Relaxed structures: NbMoO5

In NbMoO5, one O atom in 20 (next to 1 Nb) was replaced by N or F. All runs used one cell of 28 atoms, in which the atoms and the lattice relaxed.

NbMoO5 (P4/nmm), relaxed in r2SCAN+D3(BJ)-ATM+SOC:
{"group": "P4/nmm", "origin": 2, "cell": {"a": 6.986, "c": 3.988}, "sites": [["Mo", "2b", 0.25, 0.75, 0.5], ["Nb", "2c", 0.25, 0.25, 0.8059], ["O", "2c", 0.25, 0.25, 0.2615], ["O", "8i", 0.0363, 0.75, 0.2521]]}

NbMoO5 (P4/nmm), relaxed in HSE06:
{"group": "P4/nmm", "origin": 2, "cell": {"a": 6.962, "c": 4.042}, "sites": [["Mo", "2b", 0.25, 0.75, 0.5], ["Nb", "2c", 0.25, 0.25, 0.8083], ["O", "2c", 0.25, 0.25, 0.2491], ["O", "8i", 0.0363, 0.75, 0.2586]]}

NbMoO5 (P4/nmm), relaxed in HSEsol:
{"group": "P4/nmm", "origin": 2, "cell": {"a": 6.935, "c": 3.963}, "sites": [["Mo", "2b", 0.25, 0.75, 0.5], ["Nb", "2c", 0.25, 0.25, 0.8051], ["O", "2c", 0.25, 0.25, 0.2587], ["O", "8i", 0.0362, 0.75, 0.2548]]}

N substituting for O (next to 1 Nb) in NbMoO5 (P4/nmm), 1 in 20, relaxed in r2SCAN:
28
Lattice="-0.0002 -0.0002 8.2012 6.9627 0.0004 4.1004 0.0004 6.9627 4.1004" pbc="T T T"
O 0.006 1.487 3.047
O 3.479 2.024 5.145
O 3.48 4.935 5.122
O 1.455 6.96 5.122
Mo 3.48 3.48 6.156
Mo 0 6.959 6.156
O 1.99 3.486 7.148
O 4.97 3.486 7.147
O 0.007 5.47 7.148
N 3.479 6.959 7.142
Nb 6.962 3.479 7.442
Nb 3.478 6.958 8.898
O 3.479 2.02 9.223
O 6.961 3.478 9.229
O 3.479 4.93 9.243
O 1.45 6.959 9.243
O 5.507 6.959 9.246
Mo 3.48 3.475 10.256
O 6.953 1.487 11.248
O 1.99 3.469 11.249
O 4.97 3.47 11.248
O 3.479 6.958 11.322
Nb 6.962 3.479 11.543
Nb 3.479 6.958 13.11
O 6.961 3.479 13.33
O 5.503 6.959 13.323
Mo 6.958 6.96 14.357
O 6.952 5.471 15.349

N substituting for O (next to 1 Nb) in NbMoO5 (P4/nmm), 1 in 20, relaxed in PBEsol:
28
Lattice="-0.0004 -0.0004 8.0879 6.9739 -0.0001 4.0436 -0.0001 6.9739 4.0436" pbc="T T T"
O 0.007 1.492 3.008
O 3.485 4.949 5.048
O 1.464 6.97 5.048
O 3.485 2.018 5.074
Mo 3.485 3.486 6.069
Mo 0.001 6.97 6.069
N 3.484 6.97 7.033
O 1.989 3.492 7.052
O 4.981 3.492 7.051
O 0.006 5.474 7.052
Nb 6.972 3.483 7.311
Nb 3.484 6.97 8.809
O 3.485 2.017 9.093
O 6.972 3.483 9.116
O 3.484 4.948 9.118
O 1.462 6.97 9.118
O 5.507 6.97 9.118
Mo 3.484 3.48 10.113
O 6.963 1.492 11.095
O 1.988 3.474 11.095
O 4.981 3.474 11.095
O 3.484 6.97 11.143
Nb 6.972 3.483 11.355
Nb 3.484 6.97 12.947
O 5.505 6.97 13.136
O 6.971 3.483 13.16
Mo 6.968 6.97 14.157
O 6.963 5.474 15.139

N substituting for O (next to 1 Nb) in NbMoO5 (P4/nmm), 1 in 20, relaxed in r2SCAN+D3(BJ)-ATM+SOC:
28
Lattice="-0.0014 -0.0014 8.1454 6.9536 -0.001 4.0716 -0.001 6.9536 4.0716" pbc="T T T"
O 0.007 1.484 3.035
O 3.474 2.02 5.104
O 3.474 4.927 5.076
O 1.451 6.95 5.076
Mo 3.474 3.476 6.113
Mo 0 6.95 6.113
O 1.987 3.483 7.107
O 4.961 3.482 7.106
O 0.007 5.463 7.107
N 3.473 6.949 7.08
Nb 6.951 3.473 7.39
Nb 3.473 6.949 8.839
O 3.473 2.016 9.149
O 6.952 3.473 9.182
O 3.472 4.923 9.174
O 1.447 6.948 9.174
O 5.498 6.948 9.175
Mo 3.473 3.468 10.185
O 6.941 1.482 11.178
O 1.987 3.462 11.18
O 4.961 3.463 11.178
O 3.471 6.947 11.223
Nb 6.951 3.472 11.463
Nb 3.471 6.947 13.014
O 5.494 6.948 13.221
O 6.951 3.472 13.254
Mo 6.946 6.948 14.256
O 6.94 5.461 15.251

N substituting for O (next to 1 Nb) in NbMoO5 (P4/nmm), 1 in 20, relaxed in HSE06:
28
Lattice="-0.0006 -0.0006 8.3879 6.9171 -0.0009 4.1935 -0.0009 6.9171 4.1935" pbc="T T T"
O 0.003 1.473 3.089
O 3.456 2.018 5.273
O 3.455 4.899 5.273
O 1.441 6.912 5.273
Mo 3.455 3.45 6.297
O 1.979 3.46 7.283
O 4.932 3.46 7.282
O 0.003 5.437 7.283
N 3.455 6.912 7.35
Nb 6.914 3.454 7.628
Nb 3.456 6.913 9.073
O 6.914 3.454 9.375
O 3.456 2.01 9.469
O 3.455 4.891 9.468
O 1.434 6.913 9.468
O 5.478 6.912 9.466
Mo 3.455 3.459 10.491
Mo 0.001 6.912 10.491
Mo 6.91 6.912 10.49
O 6.909 1.472 11.476
O 1.978 3.449 11.476
O 4.933 3.449 11.476
O 3.456 6.913 11.668
Nb 6.914 3.453 11.822
Nb 3.456 6.913 13.419
O 6.914 3.453 13.569
O 5.469 6.912 13.663
O 6.909 5.435 15.67

N substituting for O (next to 1 Nb) in NbMoO5 (P4/nmm), 1 in 20, relaxed in HSEsol:
28
Lattice="-0.0003 -0.0003 8.1709 6.8884 -0.0013 4.0852 -0.0013 6.8884 4.0852" pbc="T T T"
O 0.007 1.469 3.031
O 3.442 2.008 5.126
O 3.44 4.881 5.106
O 1.438 6.883 5.106
Mo 3.441 3.443 6.135
Mo -0.001 6.885 6.135
O 1.969 3.449 7.117
O 4.914 3.449 7.116
O 0.005 5.413 7.117
N 3.441 6.884 7.121
Nb 6.886 3.439 7.43
Nb 3.44 6.884 8.856
O 3.441 1.999 9.193
O 6.887 3.44 9.19
O 3.441 4.872 9.211
O 1.429 6.884 9.211
O 5.453 6.884 9.211
Mo 3.441 3.437 10.22
O 6.875 1.467 11.201
O 1.969 3.431 11.201
O 4.913 3.429 11.201
O 3.442 6.886 11.288
Nb 6.885 3.439 11.515
Nb 3.44 6.883 13.052
O 6.885 3.439 13.275
O 5.444 6.883 13.278
Mo 6.882 6.883 14.305
O 6.876 5.411 15.286

F substituting for O (next to 1 Nb) in NbMoO5 (P4/nmm), 1 in 20, relaxed in r2SCAN:
{"group": "I4mm", "cell": {"a": 9.901, "c": 8.077}, "sites": [["F", "2a", 0, 0, 0.3804], ["Mo", "8c", 0.2494, 0.2494, 0.5004], ["Nb", "2a", 0, 0, 0.1256], ["Nb", "2a", 0, 0, 0.6542], ["Nb", "4b", 0, 0.5, 0.3475], ["O", "2a", 0, 0, 0.8853], ["O", "4b", 0, 0.5, 0.1239], ["O", "8c", 0.141, 0.141, 0.6212], ["O", "8c", 0.1428, 0.1428, 0.123], ["O", "16e", 0.1424, 0.357, 0.3792]]}

F substituting for O (next to 1 Nb) in NbMoO5 (P4/nmm), 1 in 20, relaxed in PBEsol:
{"group": "I4mm", "cell": {"a": 9.898, "c": 8.028}, "sites": [["F", "2a", 0, 0, 0.1194], ["Mo", "8c", 0.2495, 0.2495, 0.9995], ["Nb", "2a", 0, 0, 0.3745], ["Nb", "2a", 0, 0, 0.8472], ["Nb", "4b", 0, 0.5, 0.1507], ["O", "2a", 0, 0, 0.615], ["O", "4b", 0, 0.5, 0.377], ["O", "8c", 0.1408, 0.1408, 0.879], ["O", "8c", 0.1426, 0.1426, 0.3771], ["O", "16e", 0.1422, 0.3572, 0.1208]]}

F substituting for O (next to 1 Nb) in NbMoO5 (P4/nmm), 1 in 20, relaxed in r2SCAN+D3(BJ)-ATM+SOC:
{"group": "I4mm", "cell": {"a": 9.881, "c": 8.051}, "sites": [["F", "2a", 0, 0, 0.8817], ["Mo", "8c", 0.2495, 0.2495, 0.0004], ["Nb", "2a", 0, 0, 0.1549], ["Nb", "2a", 0, 0, 0.6268], ["Nb", "4b", 0, 0.5, 0.3469], ["O", "2a", 0, 0, 0.3864], ["O", "4b", 0, 0.5, 0.1224], ["O", "8c", 0.141, 0.141, 0.1218], ["O", "8c", 0.1429, 0.1429, 0.6242], ["O", "16e", 0.1426, 0.357, 0.8783]]}

F substituting for O (next to 1 Nb) in NbMoO5 (P4/nmm), 1 in 20, relaxed in HSEsol:
{"group": "I4mm", "cell": {"a": 9.819, "c": 7.995}, "sites": [["F", "2a", 0, 0, 0.1196], ["Mo", "8c", 0.2495, 0.2495, 0.9995], ["Nb", "2a", 0, 0, 0.3744], ["Nb", "2a", 0, 0, 0.8462], ["Nb", "4b", 0, 0.5, 0.1519], ["O", "2a", 0, 0, 0.6149], ["O", "4b", 0, 0.5, 0.3758], ["O", "8c", 0.1408, 0.1408, 0.88], ["O", "8c", 0.1426, 0.1426, 0.3779], ["O", "16e", 0.1423, 0.357, 0.12]]}
